Relaxed structures: LiTiIrSn

In LiTiIrSn, a fraction x of the Li atoms was replaced by Na. Every composition used one cell of 16 atoms with 4 of these sites, and the atoms and the lattice relaxed.

LiTiIrSn (F-43m), relaxed in HSE06 (VASP):
{"group": "F-43m", "cell": {"a": 6.248}, "sites": [["Ir", "4b", 0, 0, 0.5], ["Li", "4a", 0, 0, 0], ["Sn", "4d", 0.25, 0.25, 0.75], ["Ti", "4c", 0.25, 0.25, 0.25]]}

NaLi3Ti4Ir4Sn4 (P-43m), relaxed in PBEsol (VASP):
{"group": "P-43m", "cell": {"a": 6.286}, "sites": [["Ir", "1b", 0.5, 0.5, 0.5], ["Ir", "3d", 0, 0, 0.5], ["Li", "3c", 0, 0.5, 0.5], ["Na", "1a", 0, 0, 0], ["Sn", "4e", 0.2534, 0.2534, 0.7466], ["Ti", "4e", 0.2519, 0.2519, 0.2519]]}

NaLi3Ti4Ir4Sn4 (P-43m), relaxed in r2SCAN (VASP):
{"group": "P-43m", "cell": {"a": 6.32}, "sites": [["Ir", "1b", 0.5, 0.5, 0.5], ["Ir", "3d", 0, 0, 0.5], ["Li", "3c", 0, 0.5, 0.5], ["Na", "1a", 0, 0, 0], ["Sn", "4e", 0.2534, 0.2534, 0.7466], ["Ti", "4e", 0.2518, 0.2518, 0.2518]]}

NaLiTi2Ir2Sn2 (P-4m2), relaxed in HSE06 (VASP):
{"group": "P-4m2", "cell": {"a": 4.475, "c": 6.354}, "sites": [["Ir", "1b", 0.5, 0.5, 0], ["Ir", "1d", 0, 0, 0.5], ["Li", "1c", 0.5, 0.5, 0.5], ["Na", "1a", 0, 0, 0], ["Sn", "2g", 0, 0.5, 0.2571], ["Ti", "2g", 0, 0.5, 0.7458]]}

NaLiTi2Ir2Sn2 (P-4m2), relaxed in PBEsol (VASP):
{"group": "P-4m2", "cell": {"a": 4.469, "c": 6.349}, "sites": [["Ir", "1b", 0.5, 0.5, 0], ["Ir", "1d", 0, 0, 0.5], ["Li", "1c", 0.5, 0.5, 0.5], ["Na", "1a", 0, 0, 0], ["Sn", "2g", 0, 0.5, 0.2576], ["Ti", "2g", 0, 0.5, 0.7459]]}

NaLiTi2Ir2Sn2 (P-4m2), relaxed in r2SCAN (VASP):
{"group": "P-4m2", "cell": {"a": 4.494, "c": 6.38}, "sites": [["Ir", "1b", 0.5, 0.5, 0], ["Ir", "1d", 0, 0, 0.5], ["Li", "1c", 0.5, 0.5, 0.5], ["Na", "1a", 0, 0, 0], ["Sn", "2g", 0, 0.5, 0.2575], ["Ti", "2g", 0, 0.5, 0.7462]]}

Na3LiTi4Ir4Sn4 (P-43m), relaxed in PBEsol (VASP):
{"group": "P-43m", "cell": {"a": 6.373}, "sites": [["Ir", "1a", 0, 0, 0], ["Ir", "3c", 0, 0.5, 0.5], ["Li", "1b", 0.5, 0.5, 0.5], ["Na", "3d", 0, 0, 0.5], ["Sn", "4e", 0.2542, 0.2542, 0.2542], ["Ti", "4e", 0.2522, 0.2522, 0.7478]]}

Na3LiTi4Ir4Sn4 (P-43m), relaxed in r2SCAN (VASP):
{"group": "P-43m", "cell": {"a": 6.406}, "sites": [["Ir", "1a", 0, 0, 0], ["Ir", "3c", 0, 0.5, 0.5], ["Li", "1b", 0.5, 0.5, 0.5], ["Na", "3d", 0, 0, 0.5], ["Sn", "4e", 0.2541, 0.2541, 0.2541], ["Ti", "4e", 0.252, 0.252, 0.748]]}

NaTiIrSn (F-43m), relaxed in HSE06 (VASP):
{"group": "F-43m", "cell": {"a": 6.422}, "sites": [["Ir", "4b", 0, 0, 0.5], ["Na", "4a", 0, 0, 0], ["Sn", "4d", 0.25, 0.25, 0.75], ["Ti", "4c", 0.25, 0.25, 0.25]]}

NaTiIrSn (F-43m), relaxed in PBEsol (VASP):
{"group": "F-43m", "cell": {"a": 6.415}, "sites": [["Ir", "4b", 0, 0, 0.5], ["Na", "4a", 0, 0, 0], ["Sn", "4d", 0.25, 0.25, 0.75], ["Ti", "4c", 0.25, 0.25, 0.25]]}

NaTiIrSn (F-43m), relaxed in r2SCAN (VASP):
{"group": "F-43m", "cell": {"a": 6.447}, "sites": [["Ir", "4b", 0, 0, 0.5], ["Na", "4a", 0, 0, 0], ["Sn", "4d", 0.25, 0.25, 0.75], ["Ti", "4c", 0.25, 0.25, 0.25]]}
